Relaxed structures: TiNbMoSi6

Biaxial strain was applied to TiNbMoSi6 in the (001) plane. Positive strain is tensile. Indices refer to the conventional cell of the ordered crystal (P2). The atoms and the rest of the lattice relaxed, so that the only stress is the imposed one.

TiNbMoSi6 (P2), +0.75% biaxial strain in the (001) plane, relaxed in r2SCAN (VASP):
{"group": "P2", "cell": {"a": 4.716, "b": 6.555, "c": 4.729, "beta": 119.71}, "sites": [["Mo", "1d", 0.5, 0.1683, 0.5], ["Nb", "1b", 0, 0.8312, 0.5], ["Si", "2e", 0.1555, 0.4963, 0.3096], ["Si", "2e", 0.1645, 0.1688, 0.8375], ["Si", "2e", 0.3221, 0.8346, 0.1619], ["Ti", "1c", 0.5, 0.5012, 0]]}

TiNbMoSi6 (P2), +0.75% biaxial strain in the (001) plane, relaxed in PBEsol (VASP):
{"group": "P2", "cell": {"a": 4.695, "b": 6.541, "c": 4.708, "beta": 119.64}, "sites": [["Mo", "1d", 0.5, 0.168, 0.5], ["Nb", "1b", 0, 0.8315, 0.5], ["Si", "2e", 0.1568, 0.4964, 0.3126], ["Si", "2e", 0.1655, 0.1689, 0.8372], ["Si", "2e", 0.3235, 0.8343, 0.1619], ["Ti", "1c", 0.5, 0.5012, 0]]}

TiNbMoSi6 (P2), +1.5% biaxial strain in the (001) plane, relaxed in r2SCAN (VASP):
{"group": "P2", "cell": {"a": 4.715, "b": 6.604, "c": 4.727, "beta": 119.19}, "sites": [["Mo", "1d", 0.5, 0.1686, 0.5], ["Nb", "1b", 0, 0.8315, 0.5], ["Si", "2e", 0.1547, 0.4959, 0.3093], ["Si", "2e", 0.1647, 0.1686, 0.8368], ["Si", "2e", 0.3224, 0.8349, 0.1617], ["Ti", "1c", 0.5, 0.5009, 0]]}

TiNbMoSi6 (P2), +1.5% biaxial strain in the (001) plane, relaxed in PBEsol (VASP):
{"group": "P2", "cell": {"a": 4.694, "b": 6.59, "c": 4.706, "beta": 119.12}, "sites": [["Mo", "1d", 0.5, 0.1682, 0.5], ["Nb", "1b", 0, 0.8318, 0.5], ["Si", "2e", 0.1561, 0.4961, 0.3123], ["Si", "2e", 0.1656, 0.1688, 0.8367], ["Si", "2e", 0.3238, 0.8347, 0.1618], ["Ti", "1c", 0.5, 0.5009, 0]]}

TiNbMoSi6 (P2), +2.25% biaxial strain in the (001) plane, relaxed in r2SCAN (VASP):
{"group": "P2", "cell": {"a": 4.715, "b": 6.652, "c": 4.727, "beta": 118.69}, "sites": [["Mo", "1d", 0.5, 0.1689, 0.5], ["Nb", "1b", 0, 0.8317, 0.5], ["Si", "2e", 0.1538, 0.4956, 0.3089], ["Si", "2e", 0.1648, 0.1685, 0.8362], ["Si", "2e", 0.3228, 0.8353, 0.1616], ["Ti", "1c", 0.5, 0.5006, 0]]}

TiNbMoSi6 (P2), +2.25% biaxial strain in the (001) plane, relaxed in PBEsol (VASP):
{"group": "P2", "cell": {"a": 4.694, "b": 6.639, "c": 4.705, "beta": 118.62}, "sites": [["Mo", "1d", 0.5, 0.1685, 0.5], ["Nb", "1b", 0, 0.8321, 0.5], ["Si", "2e", 0.1554, 0.4957, 0.312], ["Si", "2e", 0.1658, 0.1687, 0.8361], ["Si", "2e", 0.3242, 0.8351, 0.1617], ["Ti", "1c", 0.5, 0.5005, 0]]}

TiNbMoSi6 (P2), +2.25% biaxial strain in the (001) plane, other dimensions held, relaxed in r2SCAN (VASP):
{"group": "P2", "cell": {"a": 4.744, "b": 6.652, "c": 4.755, "beta": 119.1}, "sites": [["Mo", "1d", 0.5, 0.1687, 0.5], ["Nb", "1b", 0, 0.8315, 0.5], ["Si", "2e", 0.1542, 0.4957, 0.3087], ["Si", "2e", 0.1646, 0.1684, 0.8363], ["Si", "2e", 0.3225, 0.8353, 0.1619], ["Ti", "1c", 0.5, 0.5009, 0]]}

TiNbMoSi6 (P2), +2.25% biaxial strain in the (001) plane, other dimensions held, relaxed in PBEsol (VASP):
{"group": "P2", "cell": {"a": 4.723, "b": 6.639, "c": 4.737, "beta": 119.06}, "sites": [["Mo", "1d", 0.5, 0.1683, 0.5], ["Nb", "1b", 0, 0.8318, 0.5], ["Si", "2e", 0.1558, 0.4959, 0.3118], ["Si", "2e", 0.1656, 0.1686, 0.8362], ["Si", "2e", 0.3239, 0.835, 0.162], ["Ti", "1c", 0.5, 0.5008, 0]]}
